Relaxed structures: CoAgCu3

Films of CoAgCu3 with (010) faces were cut to different thicknesses. Each has the bulk's composition, and bare surfaces. Indices refer to the conventional cell of the ordered crystal (Imm2). The in-plane lattice was held at the bulk's, and all atoms relaxed.

The (010) surface of CoAgCu3 (Imm2), 3.6 Å film, spin-polarized, relaxed in PBEsol (VASP):
10
Lattice="13.1677 0 0 0 2.5862 0 0 0 14.8042" pbc="T T F"
Ag 6.552 1.293 6.094
Cu 9.318 1.293 6.465
Cu 3.825 1.293 6.576
Cu 11.914 1.293 6.745
Co 1.311 1.293 6.837
Co 7.894 0 7.967
Cu 5.33 0 8.059
Cu 10.409 0 8.228
Cu 2.734 0 8.339
Ag 13.136 0 8.71

The (010) surface of CoAgCu3 (Imm2), 5.4 Å film, spin-polarized, relaxed in PBEsol (VASP):
15
Lattice="13.1677 0 0 0 2.5862 0 0 0 16.6085" pbc="T T F"
Ag 6.57 1.293 6.394
Co 1.442 1.293 6.515
Cu 11.766 1.293 6.509
Cu 3.902 1.293 6.593
Cu 9.237 1.293 6.671
Ag 0.011 0 8.304
Cu 2.65 0 8.304
Cu 5.223 0 8.304
Co 7.917 0 8.304
Cu 10.539 0 8.304
Cu 9.237 1.293 9.938
Cu 3.902 1.293 10.015
Co 1.442 1.293 10.094
Cu 11.766 1.293 10.099
Ag 6.57 1.293 10.214

The (010) surface of CoAgCu3 (Imm2), 7.2 Å film, spin-polarized, relaxed in PBEsol (VASP):
20
Lattice="13.1677 0 0 0 2.5862 0 0 0 18.4127" pbc="T T F"
Ag 6.578 1.293 6.375
Co 1.368 1.293 6.6
Cu 3.815 1.293 6.558
Cu 9.329 1.293 6.575
Cu 11.838 1.293 6.556
Cu 5.143 0 8.196
Co 8.03 0 8.184
Cu 10.531 0 8.321
Cu 2.627 0 8.354
Ag 13.163 0 8.418
Ag 6.58 1.293 9.995
Cu 3.947 1.293 10.092
Cu 9.211 1.293 10.058
Co 1.447 1.293 10.228
Cu 11.727 1.293 10.216
Cu 2.745 0 11.838
Co 7.952 0 11.812
Cu 5.255 0 11.857
Cu 10.399 0 11.855
Ag 13.162 0 12.038
